Relaxed structures: YbPt2

In YbPt2, one Pt atom in 16 was replaced by Cu, Ir or Au. All runs used one cell of 24 atoms, in which the atoms and the lattice relaxed.

YbPt2 (Fd-3m), relaxed in r2SCAN:
{"group": "Fd-3m", "origin": 2, "cell": {"a": 7.618}, "sites": [["Pt", "16d", 0, 0, 0.5], ["Yb", "8a", 0.125, 0.125, 0.125]]}

YbPt2 (Fd-3m), relaxed in PBEsol:
{"group": "Fd-3m", "origin": 2, "cell": {"a": 7.566}, "sites": [["Pt", "16d", 0, 0, 0.5], ["Yb", "8a", 0.125, 0.125, 0.125]]}

Cu substituting for Pt in YbPt2 (Fd-3m), 1 in 16, relaxed in r2SCAN:
{"group": "R-3m", "cell": {"a": 10.801, "c": 13.02}, "sites": [["Cu", "3b", 0, 0, 0.5], ["Pt", "9d", 0, 0.5, 0.5], ["Pt", "18f", 0, 0.2503, 0], ["Pt", "18h", 0.0831, 0.1663, 0.6609], ["Yb", "6c", 0, 0, 0.1259], ["Yb", "18h", 0.0019, 0.501, 0.8751]]}

Cu substituting for Pt in YbPt2 (Fd-3m), 1 in 16, relaxed in PBEsol:
{"group": "R-3m", "cell": {"a": 10.725, "c": 12.932}, "sites": [["Cu", "3b", 0, 0, 0.5], ["Pt", "9d", 0, 0.5, 0.5], ["Pt", "18f", 0, 0.2503, 0], ["Pt", "18h", 0.0831, 0.1662, 0.6615], ["Yb", "6c", 0, 0, 0.1259], ["Yb", "18h", 0.0017, 0.5008, 0.8751]]}

Ir substituting for Pt in YbPt2 (Fd-3m), 1 in 16, relaxed in r2SCAN:
{"group": "R-3m", "cell": {"a": 10.763, "c": 13.179}, "sites": [["Ir", "3b", 0, 0, 0.5], ["Pt", "9d", 0, 0.5, 0.5], ["Pt", "18f", 0, 0.2496, 0], ["Pt", "18h", 0.0836, 0.1672, 0.6632], ["Yb", "6c", 0, 0, 0.126], ["Yb", "18h", 0, 0.5, 0.125]]}

Ir substituting for Pt in YbPt2 (Fd-3m), 1 in 16, relaxed in PBEsol:
{"group": "R-3m", "cell": {"a": 10.69, "c": 13.091}, "sites": [["Ir", "3b", 0, 0, 0.5], ["Pt", "9d", 0, 0.5, 0.5], ["Pt", "18f", 0, 0.2497, 0], ["Pt", "18h", 0.0836, 0.1672, 0.6635], ["Yb", "6c", 0, 0, 0.1259], ["Yb", "18h", 0, 0.5, 0.125]]}

Au substituting for Pt in YbPt2 (Fd-3m), 1 in 16, relaxed in r2SCAN:
{"group": "R-3m", "cell": {"a": 10.805, "c": 13.207}, "sites": [["Au", "3b", 0, 0, 0.5], ["Pt", "9d", 0, 0.5, 0.5], ["Pt", "18f", 0, 0.2502, 0], ["Pt", "18h", 0.0835, 0.167, 0.6685], ["Yb", "6c", 0, 0, 0.1239], ["Yb", "18h", 0.0028, 0.5014, 0.8751]]}

Au substituting for Pt in YbPt2 (Fd-3m), 1 in 16, relaxed in PBEsol:
{"group": "R-3m", "cell": {"a": 10.73, "c": 13.116}, "sites": [["Au", "3b", 0, 0, 0.5], ["Pt", "9d", 0, 0.5, 0.5], ["Pt", "18f", 0, 0.2501, 0], ["Pt", "18h", 0.0835, 0.167, 0.6685], ["Yb", "6c", 0, 0, 0.124], ["Yb", "18h", 0.0026, 0.5013, 0.8751]]}
